Relaxed structures: LaCl3

One point defect at a time was put into LaCl3: Cl vacancy; La vacancy; O interstitial. The perfect cell has 24 atoms. Its lattice was held, and the atoms relaxed.

A neutral Cl vacancy in LaCl3 (P63/m), 24-atom cell, spin-polarized, relaxed in PBEsol:
23
Lattice="-3.7184 -6.4404 4.3156 7.4368 0 4.3156 -3.7184 6.4404 4.3156" pbc="T T T"
Cl -1.774 -1.951 3.244
Cl -0.826 2.531 3.217
Cl 2.558 -0.567 3.252
Cl 1.789 2.052 5.296
Cl 0.798 -2.501 5.45
La 3.726 -2.161 5.401
La -3.779 -2.122 5.383
Cl -2.553 0.521 5.437
Cl 4.894 0.537 5.415
Cl -2.938 3.925 5.406
La -0.055 4.277 5.401
Cl -1.928 -4.383 5.492
La 0.083 -4.379 7.542
Cl 2.559 -0.524 7.517
La 3.717 2.157 7.535
Cl 2.958 -3.971 7.555
Cl -4.867 -0.552 7.572
La -3.732 2.145 7.577
Cl -0.817 2.491 7.569
Cl 1.941 4.483 7.557
Cl 0.759 -2.47 9.634
Cl -2.524 0.48 9.648
Cl 1.776 1.935 9.708

A neutral La vacancy in LaCl3 (P63/m), 24-atom cell, spin-polarized, relaxed in PBEsol:
{"group": "R3", "cell": {"a": 12.881, "c": 12.947}, "sites": [["Cl", "9b", 0.0666, 0.5551, 0.4154], ["Cl", "9b", 0.0712, 0.5699, 0.0822], ["Cl", "9b", 0.072, 0.5599, 0.7502], ["Cl", "9b", 0.1743, 0.0729, 0.9137], ["Cl", "9b", 0.1773, 0.075, 0.2457], ["Cl", "9b", 0.1848, 0.0839, 0.5934], ["La", "3a", 0, 0, 0.0859], ["La", "3a", 0, 0, 0.7478], ["La", "9b", 0.0009, 0.6622, 0.5826]]}

A neutral O interstitial in LaCl3 (P63/m), 24-atom cell, relaxed in r2SCAN:
25
Lattice="-3.7732 -6.5353 4.38 7.5463 0 4.38 -3.7732 6.5353 4.38" pbc="T T T"
Cl 2.543 -0.555 3.237
Cl -0.803 2.628 3.151
Cl -1.542 -1.744 3.264
Cl -2.02 -4.482 5.312
La -3.684 -2.03 5.34
Cl 4.88 0.6 5.419
Cl -2.563 0.718 5.414
Cl 1.748 2.036 5.425
Cl -2.931 4.101 5.355
La -0.035 4.392 5.367
La 3.845 -2.086 5.487
Cl 0.924 -2.606 5.583
Cl 2.932 -4.749 7.439
Cl -4.945 -0.487 7.502
Cl 2.011 4.662 7.529
La -0.159 -4.408 7.579
O 3.445 -3.181 7.605
Cl -1.783 -1.943 7.591
Cl 2.64 -0.364 7.633
La -3.742 2.306 7.589
La 3.806 2.302 7.566
Cl -0.806 2.639 7.637
Cl 0.914 -2.608 9.605
Cl -2.746 0.545 9.713
Cl 1.843 2.135 9.81

A neutral O interstitial in LaCl3 (P63/m), 24-atom cell, relaxed in PBEsol:
25
Lattice="-3.7184 -6.4404 4.3156 7.4368 0 4.3156 -3.7184 6.4404 4.3156" pbc="T T T"
Cl -0.781 2.583 3.114
Cl -1.531 -1.698 3.203
Cl 2.508 -0.558 3.202
Cl -1.994 -4.437 5.248
La -3.627 -2.006 5.279
Cl 4.85 0.615 5.296
Cl -2.513 0.703 5.346
Cl -2.888 4.042 5.288
La -0.036 4.301 5.327
La 3.783 -2.072 5.438
Cl 1.717 1.984 5.363
Cl 0.844 -2.497 5.474
Cl 2.762 -4.59 6.994
Cl -4.847 -0.472 7.438
Cl 1.977 4.56 7.443
La -0.182 -4.326 7.47
O 3.481 -3.194 7.546
Cl -1.763 -1.904 7.511
Cl 2.607 -0.359 7.513
La -3.691 2.286 7.49
La 3.769 2.259 7.454
Cl -0.803 2.576 7.559
Cl 0.908 -2.546 9.471
Cl -2.674 0.521 9.621
Cl 1.839 2.082 9.667
